Relaxed structures: SrYCuS3

One point defect at a time was put into SrYCuS3: Cu vacancy; Y vacancy; Sr-on-Y antisite. The perfect cell has 36 atoms. Its lattice was held, and the atoms relaxed.

SrYCuS3 (Cmcm), relaxed in r2SCAN:
{"group": "Cmcm", "cell": {"a": 3.935, "b": 13.001, "c": 10.221}, "sites": [["Cu", "4c", 0, 0.4724, 0.75], ["S", "4c", 0, 0.0756, 0.75], ["S", "8f", 0, 0.3638, 0.57], ["Sr", "4c", 0, 0.2514, 0.25], ["Y", "4a", 0, 0, 0]]}

SrYCuS3 (Cmcm), relaxed in r2SCAN+D3(BJ)-ATM:
{"group": "Cmcm", "cell": {"a": 3.918, "b": 12.917, "c": 10.166}, "sites": [["Cu", "4c", 0, 0.4717, 0.75], ["S", "4c", 0, 0.0754, 0.75], ["S", "8f", 0, 0.3627, 0.5692], ["Sr", "4c", 0, 0.2519, 0.25], ["Y", "4a", 0, 0, 0]]}

A neutral Cu vacancy in SrYCuS3 (Cmcm), 36-atom cell, relaxed in r2SCAN:
{"group": "Amm2", "cell": {"a": 10.221, "b": 11.804, "c": 13.001}, "sites": [["Cu", "2b", 0.5, 0, 0.8065], ["Cu", "4d", 0, 0.1648, 0.3599], ["Cu", "4e", 0.5, 0.1658, 0.3072], ["S", "2a", 0, 0, 0.2574], ["S", "2b", 0.5, 0, 0.4096], ["S", "4c", 0.1896, 0, 0.9724], ["S", "4c", 0.3204, 0, 0.6975], ["S", "4d", 0, 0.1763, 0.7537], ["S", "4e", 0.5, 0.1676, 0.9069], ["S", "8f", 0.1791, 0.1654, 0.4696], ["S", "8f", 0.3218, 0.1673, 0.1984], ["Sr", "2a", 0, 0, 0.5907], ["Sr", "2b", 0.5, 0, 0.0785], ["Sr", "4d", 0, 0.1624, 0.0794], ["Sr", "4e", 0.5, 0.1678, 0.5832], ["Y", "4c", 0.2498, 0, 0.3324], ["Y", "8f", 0.2446, 0.1644, 0.8349]]}

A neutral Cu vacancy in SrYCuS3 (Cmcm), 36-atom cell, relaxed in PBEsol:
{"group": "Amm2", "cell": {"a": 10.091, "b": 11.651, "c": 12.812}, "sites": [["Cu", "2b", 0.5, 0, 0.8064], ["Cu", "4d", 0, 0.165, 0.3601], ["Cu", "4e", 0.5, 0.166, 0.3072], ["S", "2a", 0, 0, 0.257], ["S", "2b", 0.5, 0, 0.4097], ["S", "4c", 0.1899, 0, 0.9737], ["S", "4c", 0.3202, 0, 0.6957], ["S", "4d", 0, 0.1753, 0.754], ["S", "4e", 0.5, 0.1675, 0.9074], ["S", "8f", 0.1796, 0.1653, 0.4714], ["S", "8f", 0.3213, 0.1673, 0.1964], ["Sr", "2a", 0, 0, 0.5904], ["Sr", "2b", 0.5, 0, 0.0786], ["Sr", "4d", 0, 0.1627, 0.0798], ["Sr", "4e", 0.5, 0.1676, 0.5828], ["Y", "4c", 0.2498, 0, 0.3324], ["Y", "8f", 0.2452, 0.1648, 0.8349]]}

A neutral Cu vacancy in SrYCuS3 (Cmcm), 36-atom cell, relaxed in r2SCAN+D3(BJ)-ATM:
{"group": "Amm2", "cell": {"a": 10.166, "b": 11.755, "c": 12.917}, "sites": [["Cu", "2b", 0.5, 0, 0.8057], ["Cu", "4d", 0, 0.1649, 0.3608], ["Cu", "4e", 0.5, 0.1659, 0.3066], ["S", "2a", 0, 0, 0.2576], ["S", "2b", 0.5, 0, 0.4093], ["S", "4c", 0.19, 0, 0.9733], ["S", "4c", 0.3196, 0, 0.6962], ["S", "4d", 0, 0.1759, 0.7542], ["S", "4e", 0.5, 0.1676, 0.9066], ["S", "8f", 0.18, 0.1653, 0.4708], ["S", "8f", 0.3209, 0.1673, 0.1973], ["Sr", "2a", 0, 0, 0.5911], ["Sr", "2b", 0.5, 0, 0.0783], ["Sr", "4d", 0, 0.1625, 0.0799], ["Sr", "4e", 0.5, 0.1678, 0.5825], ["Y", "4c", 0.2498, 0, 0.3324], ["Y", "8f", 0.2447, 0.1644, 0.835]]}

A neutral Y vacancy in SrYCuS3 (Cmcm), 36-atom cell, relaxed in r2SCAN:
{"group": "C2/m", "cell": {"a": 13.001, "b": 11.804, "c": 10.221, "beta": 90.0}, "sites": [["Cu", "4i", 0.0266, 0.5, 0.2482], ["Cu", "8j", 0.0291, 0.1595, 0.2426], ["S", "4i", 0.0677, 0, 0.7539], ["S", "4i", 0.1352, 0.5, 0.0685], ["S", "4i", 0.1355, 0.5, 0.4273], ["S", "8j", 0.074, 0.3329, 0.7494], ["S", "8j", 0.136, 0.167, 0.4268], ["S", "8j", 0.1418, 0.1772, 0.0735], ["Sr", "4i", 0.2468, 0, 0.2278], ["Sr", "8j", 0.2451, 0.164, 0.756], ["Y", "2c", 0, 0, 0.5], ["Y", "4g", 0, 0.3288, 0], ["Y", "4h", 0, 0.3337, 0.5]]}

A neutral Y vacancy in SrYCuS3 (Cmcm), 36-atom cell, relaxed in PBEsol:
{"group": "C2/m", "cell": {"a": 12.812, "b": 11.651, "c": 10.091, "beta": 90.0}, "sites": [["Cu", "4i", 0.0271, 0.5, 0.2488], ["Cu", "8j", 0.03, 0.1634, 0.2448], ["S", "4i", 0.0652, 0, 0.7568], ["S", "4i", 0.1372, 0.5, 0.0685], ["S", "4i", 0.1377, 0.5, 0.4283], ["S", "8j", 0.0742, 0.3332, 0.7495], ["S", "8j", 0.1385, 0.1672, 0.4288], ["S", "8j", 0.1435, 0.1768, 0.0721], ["Sr", "4i", 0.2464, 0, 0.2304], ["Sr", "8j", 0.2438, 0.1635, 0.7552], ["Y", "2c", 0, 0, 0.5], ["Y", "4g", 0, 0.3294, 0], ["Y", "4h", 0, 0.3337, 0.5]]}

A neutral Y vacancy in SrYCuS3 (Cmcm), 36-atom cell, relaxed in r2SCAN+D3(BJ)-ATM:
{"group": "C2/m", "cell": {"a": 12.917, "b": 11.755, "c": 10.166, "beta": 90.0}, "sites": [["Cu", "4i", 0.0274, 0.5, 0.2484], ["Cu", "8j", 0.0301, 0.1604, 0.2426], ["S", "4i", 0.0666, 0, 0.7557], ["S", "4i", 0.1364, 0.5, 0.0679], ["S", "4i", 0.1369, 0.5, 0.4283], ["S", "8j", 0.0739, 0.333, 0.7495], ["S", "8j", 0.1373, 0.1671, 0.4279], ["S", "8j", 0.1427, 0.1764, 0.0718], ["Sr", "4i", 0.2473, 0, 0.2293], ["Sr", "8j", 0.2443, 0.1638, 0.756], ["Y", "2c", 0, 0, 0.5], ["Y", "4g", 0, 0.329, 0], ["Y", "4h", 0, 0.3337, 0.5]]}

A neutral Sr-on-Y antisite in SrYCuS3 (Cmcm), 36-atom cell, relaxed in r2SCAN:
{"group": "C2/m", "cell": {"a": 13.001, "b": 11.804, "c": 10.221, "beta": 90.0}, "sites": [["Cu", "4i", 0.0273, 0.5, 0.2499], ["Cu", "8j", 0.0275, 0.1678, 0.2523], ["S", "4i", 0.076, 0, 0.7417], ["S", "4i", 0.1355, 0.5, 0.4303], ["S", "4i", 0.1363, 0.5, 0.0713], ["S", "8j", 0.0754, 0.334, 0.7492], ["S", "8j", 0.1368, 0.1672, 0.4314], ["S", "8j", 0.1407, 0.1765, 0.0781], ["Sr", "2a", 0, 0, 0], ["Sr", "4i", 0.2496, 0, 0.2458], ["Sr", "8j", 0.2475, 0.1656, 0.7464], ["Y", "2c", 0, 0, 0.5], ["Y", "4g", 0, 0.3329, 0], ["Y", "4h", 0, 0.3332, 0.5]]}

A neutral Sr-on-Y antisite in SrYCuS3 (Cmcm), 36-atom cell, relaxed in PBEsol:
{"group": "C2/m", "cell": {"a": 12.812, "b": 11.651, "c": 10.091, "beta": 90.0}, "sites": [["Cu", "4i", 0.0273, 0.5, 0.25], ["Cu", "8j", 0.0275, 0.1681, 0.2527], ["S", "4i", 0.076, 0, 0.7423], ["S", "4i", 0.1373, 0.5, 0.4309], ["S", "4i", 0.1382, 0.5, 0.0711], ["S", "8j", 0.0757, 0.3341, 0.7492], ["S", "8j", 0.1387, 0.1671, 0.432], ["S", "8j", 0.1423, 0.1763, 0.0775], ["Sr", "2a", 0, 0, 0], ["Sr", "4i", 0.2499, 0, 0.2468], ["Sr", "8j", 0.247, 0.1655, 0.7461], ["Y", "2c", 0, 0, 0.5], ["Y", "4g", 0, 0.3331, 0], ["Y", "4h", 0, 0.3332, 0.5]]}

A neutral Sr-on-Y antisite in SrYCuS3 (Cmcm), 36-atom cell, relaxed in r2SCAN+D3(BJ)-ATM:
{"group": "C2/m", "cell": {"a": 12.917, "b": 11.755, "c": 10.166, "beta": 90.0}, "sites": [["Cu", "4i", 0.028, 0.5, 0.2499], ["Cu", "8j", 0.0282, 0.1678, 0.2521], ["S", "4i", 0.0758, 0, 0.742], ["S", "4i", 0.1366, 0.5, 0.4312], ["S", "4i", 0.1374, 0.5, 0.0704], ["S", "8j", 0.0752, 0.3341, 0.7492], ["S", "8j", 0.1379, 0.1671, 0.4321], ["S", "8j", 0.1418, 0.1763, 0.077], ["Sr", "2a", 0, 0, 0], ["Sr", "4i", 0.2499, 0.5, 0.754], ["Sr", "8j", 0.247, 0.1655, 0.7465], ["Y", "2c", 0, 0, 0.5], ["Y", "4g", 0, 0.3329, 0], ["Y", "4h", 0, 0.3332, 0.5]]}
